Relaxed structures: GaAl4As2Sb3

Films of GaAl4As2Sb3 with (100) faces were cut to different thicknesses. Each has the bulk's composition, and bare surfaces. Indices refer to the conventional cell of the ordered crystal (I-4m2). The in-plane lattice was held at the bulk's, and all atoms relaxed.

The (100) surface of GaAl4As2Sb3 (I-4m2), 4.2 Å film, relaxed in HSE06:
20
Lattice="4.2289 0 0 0 29.8439 0 0 0 15.111" pbc="T T F"
Sb 0 10.426 5.914
Sb 0 22.823 5.855
Sb 0 5.03 6.254
As 0 28.339 6.615
As 0 16.679 6.808
Al 2.114 11.555 6.992
Al 2.114 23.695 7.176
Ga 2.114 29.422 7.324
Al 0 2.743 7.513
Al 2.114 5.968 7.501
Al 2.114 17.665 7.598
Al 0 20.89 7.61
Ga 0 14.5 7.787
Al 0 8.773 7.935
Al 0 26.477 8.119
As 2.114 1.757 8.303
As 2.114 13.418 8.497
Sb 2.114 19.952 8.857
Sb 2.114 25.348 9.197
Sb 2.114 7.901 9.256

The (100) surface of GaAl4As2Sb3 (I-4m2), 4.2 Å film, relaxed in PBEsol:
20
Lattice="4.222 0 0 0 29.7441 0 0 0 15.111" pbc="T T F"
Sb 0 22.814 5.795
Sb 0 10.334 5.87
Sb 0 5.104 6.278
As 0 28.206 6.642
As 0 16.637 6.875
Al 2.111 11.435 6.993
Al 2.111 23.574 7.201
Ga 2.111 29.292 7.335
Al 0 2.762 7.457
Al 0 20.871 7.542
Al 2.111 5.999 7.569
Al 2.111 17.634 7.654
Ga 0 14.42 7.776
Al 0 8.702 7.91
Al 0 26.307 8.118
As 2.111 1.765 8.236
As 2.111 13.334 8.469
Sb 2.111 19.976 8.833
Sb 2.111 25.207 9.241
Sb 2.111 7.942 9.316

The (100) surface of GaAl4As2Sb3 (I-4m2), 4.2 Å film, relaxed in r2SCAN:
20
Lattice="4.2308 0 0 0 29.8403 0 0 0 15.111" pbc="T T F"
Sb 0 22.855 5.818
Sb 0 10.39 5.895
Sb 0 5.064 6.294
As 0 28.308 6.648
As 0 16.67 6.87
Al 2.115 11.53 6.959
Al 2.115 23.708 7.153
Ga 2.115 29.395 7.325
Al 0 2.743 7.489
Al 2.115 5.997 7.541
Al 2.115 17.663 7.623
Al 0 20.917 7.57
Ga 0 14.475 7.786
Al 0 8.788 7.958
As 2.115 1.75 8.241
Al 0 26.451 8.152
As 2.115 13.388 8.463
Sb 2.115 19.984 8.817
Sb 2.115 25.31 9.216
Sb 2.115 7.935 9.293

The (100) surface of GaAl4As2Sb3 (I-4m2), 6.3 Å film, relaxed in HSE06:
30
Lattice="4.2289 0 0 0 29.8439 0 0 0 17.2221" pbc="T T F"
Sb 0 4.303 6.186
Sb 0 10.581 6.184
Sb 0 22.32 6.181
As 0 16.242 6.367
As 0 28.501 6.389
Al 2.114 5.663 6.911
Al 2.114 17.421 6.905
Al 2.114 23.682 6.904
Al 2.114 11.913 6.956
Ga 2.114 29.677 6.98
As 2.114 1.685 8.611
Al 0 3.081 8.611
Sb 2.114 7.711 8.611
Al 0 9.36 8.611
As 2.114 13.721 8.611
Ga 0 15.135 8.611
Sb 2.114 19.468 8.611
Al 0 21.111 8.611
Sb 2.114 25.722 8.611
Al 0 27.364 8.611
Ga 2.114 29.677 10.242
Al 2.114 5.663 10.312
Al 2.114 11.913 10.266
Al 2.114 17.421 10.317
Al 2.114 23.682 10.318
As 0 28.501 10.833
As 0 16.242 10.856
Sb 0 4.303 11.036
Sb 0 10.581 11.038
Sb 0 22.32 11.041

The (100) surface of GaAl4As2Sb3 (I-4m2), 6.3 Å film, relaxed in PBEsol:
30
Lattice="4.222 0 0 0 29.7441 0 0 0 17.2221" pbc="T T F"
Sb 0 4.273 6.178
Sb 0 10.535 6.172
Sb 0 22.241 6.174
As 0 16.165 6.361
As 0 28.41 6.377
Al 2.111 5.626 6.941
Al 2.111 17.345 6.928
Al 2.111 23.596 6.935
Al 2.111 11.862 6.977
Ga 2.111 29.574 6.995
As 2.111 1.688 8.611
Al 0 3.087 8.611
Sb 2.111 7.701 8.611
Al 0 9.359 8.611
As 2.111 13.691 8.611
Ga 0 15.103 8.611
Sb 2.111 19.415 8.611
Al 0 21.067 8.611
Sb 2.111 25.664 8.611
Al 0 27.315 8.611
Al 2.111 11.862 10.245
Ga 2.111 29.574 10.227
Al 2.111 5.626 10.281
Al 2.111 17.345 10.294
Al 2.111 23.596 10.287
As 0 28.41 10.845
As 0 16.165 10.861
Sb 0 4.273 11.044
Sb 0 10.535 11.05
Sb 0 22.241 11.049

The (100) surface of GaAl4As2Sb3 (I-4m2), 6.3 Å film, relaxed in r2SCAN:
30
Lattice="4.2308 0 0 0 29.8403 0 0 0 17.2221" pbc="T T F"
Sb 0 4.298 6.182
Sb 0 10.587 6.18
Sb 0 22.318 6.178
As 0 16.232 6.369
As 0 28.508 6.391
Al 2.115 5.661 6.902
Al 2.115 11.921 6.948
Al 2.115 17.409 6.896
Al 2.115 23.682 6.897
Ga 2.115 29.676 6.98
As 2.115 1.682 8.611
Al 0 3.074 8.611
Sb 2.115 7.707 8.611
Al 0 9.361 8.611
As 2.115 13.719 8.611
Ga 0 15.131 8.611
Sb 2.115 19.455 8.611
Al 0 21.103 8.611
Sb 2.115 25.722 8.611
Al 0 27.37 8.611
Ga 2.115 29.676 10.242
Al 2.115 5.661 10.32
Al 2.115 11.921 10.274
Al 2.115 17.409 10.326
Al 2.115 23.682 10.325
As 0 28.508 10.831
As 0 16.232 10.853
Sb 0 4.298 11.04
Sb 0 10.587 11.042
Sb 0 22.318 11.044

The (100) surface of GaAl4As2Sb3 (I-4m2), 8.4 Å film, relaxed in HSE06:
40
Lattice="4.2289 0 0 0 29.8439 0 0 0 19.3331" pbc="T T F"
Sb 0 22.338 6.015
Sb 0 4.272 6.197
Sb 0 10.621 6.223
As 0 16.161 6.394
As 0 28.554 6.353
Al 2.114 23.617 6.888
Al 2.114 17.317 6.981
Al 2.114 5.555 7.067
Ga 2.114 29.646 7.089
Al 2.114 11.844 7.18
Al 0 21.03 8.351
Al 0 27.238 8.431
Al 0 2.975 8.539
Al 0 9.213 8.496
Ga 0 15.04 8.593
Sb 2.114 19.427 8.556
Sb 2.114 25.632 8.582
As 2.114 1.613 8.717
Sb 2.114 7.607 8.724
As 2.114 13.662 8.794
As 0 28.584 10.539
As 0 16.535 10.616
Sb 0 22.529 10.609
Ga 2.114 0.118 10.74
Sb 0 4.505 10.777
Sb 0 10.71 10.751
Al 2.114 17.897 10.794
Al 2.114 24.135 10.837
Al 2.114 12.316 10.902
Al 2.114 6.108 10.982
Ga 0 14.724 12.244
Al 0 26.766 12.154
Al 0 20.477 12.266
Al 0 2.395 12.352
Al 0 8.695 12.445
As 2.114 1.239 12.939
As 2.114 13.633 12.98
Sb 2.114 19.194 13.136
Sb 2.114 25.543 13.11
Sb 2.114 7.416 13.318

The (100) surface of GaAl4As2Sb3 (I-4m2), 8.4 Å film, relaxed in PBEsol:
40
Lattice="4.222 0 0 0 29.7441 0 0 0 19.3331" pbc="T T F"
Sb 0 22.27 6.021
Sb 0 4.224 6.196
Sb 0 10.589 6.185
As 0 16.104 6.387
As 0 28.457 6.362
Al 2.111 23.526 6.943
Al 2.111 17.253 7.01
Al 2.111 5.496 7.103
Ga 2.111 29.533 7.123
Al 2.111 11.79 7.19
Al 0 20.985 8.364
Al 0 2.962 8.55
Al 0 9.198 8.461
Al 0 27.165 8.453
Ga 0 14.995 8.58
Sb 2.111 19.379 8.565
Sb 2.111 25.558 8.619
As 2.111 1.605 8.738
Sb 2.111 7.592 8.708
As 2.111 13.631 8.779
As 0 16.477 10.595
Sb 0 22.464 10.625
As 0 28.503 10.555
Sb 0 10.686 10.714
Ga 2.111 0.123 10.753
Sb 0 4.507 10.768
Al 2.111 17.834 10.783
Al 2.111 12.293 10.88
Al 2.111 24.07 10.872
Al 2.111 6.113 10.969
Al 0 26.662 12.144
Ga 0 14.661 12.21
Al 0 20.368 12.23
Al 0 2.381 12.323
Al 0 8.654 12.39
As 2.111 1.232 12.946
As 2.111 13.585 12.971
Sb 2.111 19.096 13.137
Sb 2.111 25.461 13.148
Sb 2.111 7.398 13.312

The (100) surface of GaAl4As2Sb3 (I-4m2), 8.4 Å film, relaxed in r2SCAN:
40
Lattice="4.2308 0 0 0 29.8403 0 0 0 19.3331" pbc="T T F"
Sb 0 22.337 6.021
Sb 0 4.252 6.199
Sb 0 10.628 6.213
As 0 16.152 6.397
As 0 28.558 6.366
Al 2.115 23.624 6.877
Al 2.115 5.548 7.046
Al 2.115 17.309 6.965
Ga 2.115 29.644 7.094
Al 2.115 11.86 7.155
Al 0 21.028 8.362
Al 0 27.242 8.443
Al 0 2.964 8.549
Al 0 9.215 8.489
Sb 2.115 19.419 8.544
Ga 0 15.037 8.592
Sb 2.115 25.632 8.58
As 2.115 1.607 8.721
Sb 2.115 7.603 8.702
As 2.115 13.664 8.781
As 0 16.527 10.612
Sb 0 22.523 10.631
As 0 28.584 10.552
Ga 2.115 0.117 10.741
Sb 0 4.499 10.79
Sb 0 10.711 10.753
Al 2.115 17.884 10.784
Al 2.115 24.136 10.844
Al 2.115 12.322 10.89
Al 2.115 6.108 10.971
Ga 0 14.723 12.239
Al 0 26.781 12.178
Al 0 20.468 12.287
Al 0 2.389 12.368
Al 0 8.704 12.456
As 2.115 1.232 12.936
As 2.115 13.638 12.967
Sb 2.115 19.172 13.135
Sb 2.115 25.548 13.12
Sb 2.115 7.417 13.312
